Relaxed structures: KFeHf2O6

In KFeHf2O6, every Fe atom was replaced by Al, Sc, Y or Bi. Each began in the structure of KFeHf2O6, and the atoms and the lattice relaxed within its symmetry.

KYHf2O6 (Amm2), unstable to distortion according to a learned potential, relaxed in PBE (VASP):
{"group": "Amm2", "cell": {"a": 8.249, "b": 5.751, "c": 5.91}, "sites": [["Hf", "4c", 0.2519, 0, 0.4999], ["K", "2b", 0.5, 0, 0.9969], ["O", "2a", 0, 0, 0.5367], ["O", "2b", 0.5, 0, 0.5058], ["O", "8f", 0.2175, 0.2361, 0.7762], ["Y", "2a", 0, 0, 0.9138]]}

KBiHf2O6 (Amm2), unstable to distortion according to a learned potential, relaxed in PBE (VASP):
{"group": "Amm2", "cell": {"a": 8.303, "b": 5.812, "c": 5.969}, "sites": [["Bi", "2a", 0, 0, 0.9065], ["Hf", "4c", 0.2557, 0, 0.4986], ["K", "2b", 0.5, 0, 0.9962], ["O", "2a", 0, 0, 0.5409], ["O", "2b", 0.5, 0, 0.5057], ["O", "8f", 0.2271, 0.236, 0.7778]]}
